Relaxed structures: Ge2SSe3

In a sheet of Ge2SSe3, every Ge atom was replaced by Ti, Hf or Pt. Each began in the structure of Ge2SSe3, and the atoms and the in-plane lattice relaxed within its symmetry.

A sheet of Hf2SSe3, relaxed in r2SCAN (VASP):
6
Lattice="3.7341 0 0 0 6.4644 0 0 0 16.2648" pbc="T T F"
Se 0 2.151 6.578
Se 1.867 5.4 6.566
Hf 0 6.452 8.144
Hf 1.867 3.251 8.15
S 0 4.311 9.511
Se 1.867 1.084 9.708

A sheet of Pt2SSe3, relaxed in r2SCAN (VASP):
6
Lattice="3.6595 0 0 0 6.3394 0 0 0 16.1618" pbc="T T F"
Se 1.83 5.29 6.714
Se 0 2.113 6.781
Pt 1.83 3.196 8.084
Pt 0 6.321 8.075
S 0 4.238 9.273
Se 1.83 1.054 9.424

A sheet of Pt2SSe3, held on the lattice of Ge2SSe3, relaxed in r2SCAN (VASP):
6
Lattice="3.5604 0 0 0 6.1567 0 0 0 16.045" pbc="T T F"
Se 1.78 5.139 6.595
Se 0 2.053 6.66
Pt 1.78 3.103 8.025
Pt 0 6.139 8.017
S 0 4.113 9.266
Se 1.78 1.024 9.421
